Relaxed structures: Fe3Ir13

In Fe3Ir13, every Fe atom was replaced by Cr or Mn. Each began in the structure of Fe3Ir13, and the atoms and the lattice relaxed within its symmetry.

Fe3Ir13 (Amm2), spin-polarized, relaxed in PBEsol:
{"group": "Amm2", "cell": {"a": 7.563, "b": 7.55, "c": 7.585}, "sites": [["Fe", "2a", 0, 0, 0.9995], ["Fe", "4c", 0.2508, 0, 0.7477], ["Ir", "2a", 0, 0, 0.5008], ["Ir", "2b", 0.5, 0, 0.5005], ["Ir", "2b", 0.5, 0, 0.9957], ["Ir", "4c", 0.2475, 0, 0.2468], ["Ir", "4d", 0, 0.2451, 0.7496], ["Ir", "4e", 0.5, 0.2479, 0.7478], ["Ir", "8f", 0.2481, 0.2477, 0.9971]]}

Fe3Ir13 (Amm2), spin-polarized, relaxed in HSE06:
{"group": "Amm2", "cell": {"a": 7.634, "b": 7.559, "c": 7.698}, "sites": [["Fe", "2a", 0, 0, 0.0025], ["Fe", "4c", 0.253, 0, 0.7452], ["Ir", "2a", 0, 0, 0.4914], ["Ir", "2b", 0.5, 0, 0.0045], ["Ir", "2b", 0.5, 0, 0.498], ["Ir", "4c", 0.2488, 0, 0.2472], ["Ir", "4d", 0, 0.2475, 0.7505], ["Ir", "4e", 0.5, 0.2496, 0.2482], ["Ir", "8f", 0.2503, 0.2489, 0.9974]]}

Cr3Ir13 (Amm2), spin-polarized, relaxed in HSE06:
{"group": "Amm2", "cell": {"a": 7.665, "b": 7.607, "c": 7.635}, "sites": [["Cr", "2a", 0, 0, 0.0037], ["Cr", "4c", 0.2552, 0, 0.7441], ["Ir", "2a", 0, 0, 0.4958], ["Ir", "2b", 0.5, 0, 0.0016], ["Ir", "2b", 0.5, 0, 0.5015], ["Ir", "4c", 0.248, 0, 0.2458], ["Ir", "4d", 0, 0.249, 0.7506], ["Ir", "4e", 0.5, 0.2484, 0.2486], ["Ir", "8f", 0.2499, 0.2488, 0.997]]}

Mn3Ir13 (Amm2), spin-polarized, not the ground state, relaxed in PBEsol:
{"group": "Amm2", "cell": {"a": 7.585, "b": 7.55, "c": 7.605}, "sites": [["Ir", "2a", 0, 0, 0.5005], ["Ir", "2b", 0.5, 0, 0.5016], ["Ir", "2b", 0.5, 0, 0.995], ["Ir", "4c", 0.2467, 0, 0.2461], ["Ir", "4d", 0, 0.2424, 0.7514], ["Ir", "4e", 0.5, 0.2486, 0.747], ["Ir", "8f", 0.2482, 0.2471, 0.9968], ["Mn", "2a", 0, 0, 0.005], ["Mn", "4c", 0.2535, 0, 0.7451]]}

Mn3Ir13 (Amm2), spin-polarized, not the ground state, relaxed in HSE06 (doubtful):
{"group": "Amm2", "cell": {"a": 7.699, "b": 7.624, "c": 7.692}, "sites": [["Ir", "2a", 0, 0, 0.491], ["Ir", "2b", 0.5, 0, 0.007], ["Ir", "2b", 0.5, 0, 0.4969], ["Ir", "4c", 0.2504, 0, 0.2485], ["Ir", "4d", 0, 0.2452, 0.2481], ["Ir", "4e", 0.5, 0.2463, 0.2497], ["Ir", "8f", 0.2517, 0.249, 0.4977], ["Mn", "2a", 0, 0, 0.999], ["Mn", "4c", 0.2541, 0, 0.7457]]}
